Relaxed structures: Ni6PbSb

In Ni6PbSb, every Ni atom was replaced by Co, Cu or Pt. Each began in the structure of Ni6PbSb, and the atoms and the lattice relaxed within its symmetry.

Cu6PbSb (P4/mmm), held on the lattice of Ni6PbSb, relaxed in PBE (Quantum ESPRESSO):
{"group": "P4/mmm", "cell": {"a": 3.772, "c": 7.54}, "sites": [["Cu", "1c", 0.5, 0.5, 0], ["Cu", "1d", 0.5, 0.5, 0.5], ["Cu", "4i", 0, 0.5, 0.2442], ["Pb", "1b", 0, 0, 0.5], ["Sb", "1a", 0, 0, 0]]}
